Relaxed structures: NiZn

The outermost plane of Zn on both faces of a (110) film of NiZn was replaced by Fe, Pt or Hg. The film has 8 atoms in its cell. They relaxed, at the in-plane lattice that an earlier step gave it.

A (110) film of NiZn, about 8 Å thick, with Fe for the outermost Zn, spin-polarized, relaxed in PBE (VASP):
8
Lattice="3.2792 0 0 0 3.8328 0 0 0 18.9489" pbc="T T F"
Fe 1.64 0 6.57
Ni 0 1.916 6.711
Ni 0 0 8.425
Zn 1.64 1.916 8.547
Zn 1.64 0 10.402
Ni 0 1.916 10.524
Ni 0 0 12.238
Fe 1.64 1.916 12.379
